Relaxed structures: SrHf5

A uniaxial stress strained SrHf5 along [010]. Positive strain is tensile. The atoms and the rest of the lattice relaxed, so that the only stress is the imposed one.

SrHf5 (P2/m), relaxed in PBEsol (VASP):
{"group": "P2/m", "cell": {"a": 5.96, "b": 3.141, "c": 7.736, "beta": 95.13}, "sites": [["Hf", "1a", 0, 0, 0], ["Hf", "2m", 0.3, 0, 0.3662], ["Hf", "2n", 0.1317, 0.5, 0.6716], ["Sr", "1e", 0.5, 0.5, 0]]}

SrHf5 (P2/m), +0.75% uniaxial strain along [010], relaxed in r2SCAN (VASP):
{"group": "P2/m", "cell": {"a": 6.105, "b": 3.203, "c": 7.806, "beta": 95.94}, "sites": [["Hf", "1a", 0, 0, 0], ["Hf", "2m", 0.2953, 0, 0.3685], ["Hf", "2n", 0.1273, 0.5, 0.6721], ["Sr", "1e", 0.5, 0.5, 0]]}

SrHf5 (P2/m), +0.75% uniaxial strain along [010], relaxed in PBEsol (VASP):
{"group": "P2/m", "cell": {"a": 5.94, "b": 3.165, "c": 7.731, "beta": 94.93}, "sites": [["Hf", "1a", 0, 0, 0], ["Hf", "2m", 0.3, 0, 0.3664], ["Hf", "2n", 0.1317, 0.5, 0.6716], ["Sr", "1e", 0.5, 0.5, 0]]}

SrHf5 (P2/m), +1.5% uniaxial strain along [010], relaxed in r2SCAN (VASP):
{"group": "P2/m", "cell": {"a": 6.079, "b": 3.227, "c": 7.807, "beta": 95.7}, "sites": [["Hf", "1a", 0, 0, 0], ["Hf", "2m", 0.2954, 0, 0.3685], ["Hf", "2n", 0.1278, 0.5, 0.6719], ["Sr", "1e", 0.5, 0.5, 0]]}

SrHf5 (P2/m), +1.5% uniaxial strain along [010], relaxed in PBEsol (VASP):
{"group": "P2/m", "cell": {"a": 5.918, "b": 3.188, "c": 7.727, "beta": 94.7}, "sites": [["Hf", "1a", 0, 0, 0], ["Hf", "2m", 0.2999, 0, 0.3666], ["Hf", "2n", 0.1319, 0.5, 0.6714], ["Sr", "1e", 0.5, 0.5, 0]]}

SrHf5 (P2/m), +2.25% uniaxial strain along [010], relaxed in r2SCAN (VASP):
{"group": "P2/m", "cell": {"a": 6.055, "b": 3.251, "c": 7.805, "beta": 95.46}, "sites": [["Hf", "1a", 0, 0, 0], ["Hf", "2m", 0.2955, 0, 0.3686], ["Hf", "2n", 0.1281, 0.5, 0.6717], ["Sr", "1e", 0.5, 0.5, 0]]}

SrHf5 (P2/m), +2.25% uniaxial strain along [010], relaxed in PBEsol (VASP):
{"group": "P2/m", "cell": {"a": 5.897, "b": 3.212, "c": 7.723, "beta": 94.47}, "sites": [["Hf", "1a", 0, 0, 0], ["Hf", "2m", 0.2999, 0, 0.3668], ["Hf", "2n", 0.132, 0.5, 0.6713], ["Sr", "1e", 0.5, 0.5, 0]]}

SrHf5 (P2/m), +2.25% uniaxial strain along [010], other dimensions held, relaxed in r2SCAN (VASP):
{"group": "P2/m", "cell": {"a": 6.131, "b": 3.251, "c": 7.807, "beta": 96.18}, "sites": [["Hf", "1a", 0, 0, 0], ["Hf", "2m", 0.2935, 0, 0.3697], ["Hf", "2n", 0.1255, 0.5, 0.6725], ["Sr", "1e", 0.5, 0.5, 0]]}

SrHf5 (P2/m), +2.25% uniaxial strain along [010], other dimensions held, relaxed in PBEsol (VASP):
{"group": "P2/m", "cell": {"a": 5.96, "b": 3.212, "c": 7.736, "beta": 95.14}, "sites": [["Hf", "1a", 0, 0, 0], ["Hf", "2m", 0.2981, 0, 0.3679], ["Hf", "2n", 0.1298, 0.5, 0.6718], ["Sr", "1e", 0.5, 0.5, 0]]}
